Relaxed structures: PbSnO2

One point defect at a time was put into PbSnO2: O vacancy (next to 1 Pb and 3 Sn); Pb vacancy (site 1 of 2). The perfect cell has 24 atoms. Its lattice was held, and the atoms relaxed.

PbSnO2 (Pmm2), relaxed in rVV10:
{"group": "Pmm2", "cell": {"a": 3.978, "b": 11.949, "c": 4.989}, "sites": [["O", "1a", 0, 0, 0.0011], ["O", "1d", 0.5, 0.5, 0.0157], ["O", "2g", 0, 0.3225, 0.9922], ["O", "2h", 0.5, 0.1569, 0.9863], ["Pb", "1b", 0, 0.5, 0.7664], ["Pb", "2h", 0.5, 0.3251, 0.2479], ["Sn", "1c", 0.5, 0, 0.2272], ["Sn", "2g", 0, 0.1613, 0.7684]]}

A neutral O vacancy (next to 1 Pb and 3 Sn) in PbSnO2 (Pmm2), 24-atom cell, relaxed in rVV10:
23
Lattice="-3.9782 0 -4.9886 3.9782 0 -4.9886 0 -11.9489 0" pbc="T T T"
Pb 0.004 -5.982 -6.162
Sn -0.018 -10.004 -6.145
Sn -0.024 -1.91 -6.126
O 1.989 -10.115 -5.155
O 1.989 -1.798 -5.066
O -3.905 -11.902 -4.957
O -0.073 -11.902 -4.957
O 0.044 -8.1 -5.046
O 0.015 -3.826 -5.034
O -1.989 -1.877 -4.991
O -1.989 -6.006 -4.931
O 1.989 -5.956 -4.866
Sn 1.989 -11.911 -3.862
Sn -1.989 -11.944 -3.795
Pb -1.989 -8.298 -3.795
Pb 1.989 -8.044 -3.76
Pb -1.989 -3.952 -3.759
Pb 1.989 -3.863 -3.748
Sn 0.018 -10.004 -1.156
Pb -0.004 -5.982 -1.173
Sn 0.024 -1.91 -1.137
O -0.044 -8.1 -0.057
O -0.015 -3.826 -0.046

A neutral Pb vacancy (site 1 of 2) in PbSnO2 (Pmm2), 24-atom cell, relaxed in rVV10:
23
Lattice="-3.9782 0 -4.9886 3.9782 0 -4.9886 0 -11.9489 0" pbc="T T T"
O 0.007 -0.019 -9.79
Pb -0.017 -6.046 -6.199
Sn -0.046 -10.044 -6.073
Sn -0.008 -1.89 -6.052
O 0.227 -8.144 -5.279
O -1.989 -10.202 -5.093
O 1.989 -10.245 -5.059
O -1.989 -5.818 -5.077
O 0.04 -3.748 -5.014
O 3.939 -3.748 -5.014
O -1.989 -1.8 -4.998
O 1.989 -1.772 -5.033
O 1.989 -5.905 -4.856
O -0.007 -0.019 -4.802
Pb 1.989 -8.052 -3.861
Sn -1.989 -11.899 -3.831
Pb -1.989 -3.991 -3.786
Sn 1.989 -0.003 -3.812
Pb 1.989 -3.904 -3.731
Pb 0.017 -6.046 -1.211
Sn 0.046 -10.044 -1.085
Sn 0.008 -1.89 -1.063
O -0.227 -8.144 -0.29
